Relaxed structures: Sc2CdS4

The amount of Sb in Sc2CdS4 was varied, by putting it in place of one S atom in cells of 28 and 14 atoms. In each cell the atoms and the lattice relaxed.

Sc2CdS4 (Fd-3m), relaxed in r2SCAN (VASP):
{"group": "Fd-3m", "origin": 2, "cell": {"a": 10.786}, "sites": [["Cd", "8b", 0.125, 0.125, 0.625], ["S", "32e", 0.0103, 0.0103, 0.2397], ["Sc", "16c", 0, 0, 0]]}

Sb substituting for S in Sc2CdS4 (Fd-3m), 12.5% Sb, relaxed in r2SCAN (VASP):
14
Lattice="0.0913 5.5183 5.5183 5.5183 0.0913 5.5183 5.5183 5.5183 0.0913" pbc="T T T"
Cd 0.2 0.2 0.2
Cd 2.733 2.733 2.733
S 4.227 4.227 4.227
Sc 6.795 4.16 4.16
Sc 4.16 6.795 4.16
S 6.79 6.79 4.317
Sc 4.16 4.16 6.795
S 6.79 4.317 6.79
S 4.317 6.79 6.79
Sc 6.929 6.929 6.929
S 9.537 7.129 7.129
S 7.129 9.537 7.129
S 7.129 7.129 9.537
Sb 9.78 9.78 9.78

Sb substituting for S in Sc2CdS4 (Fd-3m), 12.5% Sb, relaxed in PBEsol (GPAW):
14
Lattice="0.1069 5.4586 5.4586 5.4586 0.1069 5.4586 5.4586 5.4586 0.1069" pbc="T T T"
Cd 0.203 0.203 0.203
Cd 2.711 2.711 2.711
Sc 6.719 4.126 4.126
Sc 4.126 6.719 4.126
S 4.183 4.183 4.183
S 6.727 6.727 4.281
Sc 4.126 4.126 6.719
S 6.727 4.281 6.727
S 4.281 6.727 6.727
Sc 6.863 6.863 6.863
S 9.438 7.063 7.063
S 7.063 9.438 7.063
S 7.063 7.063 9.438
Sb 9.692 9.692 9.692
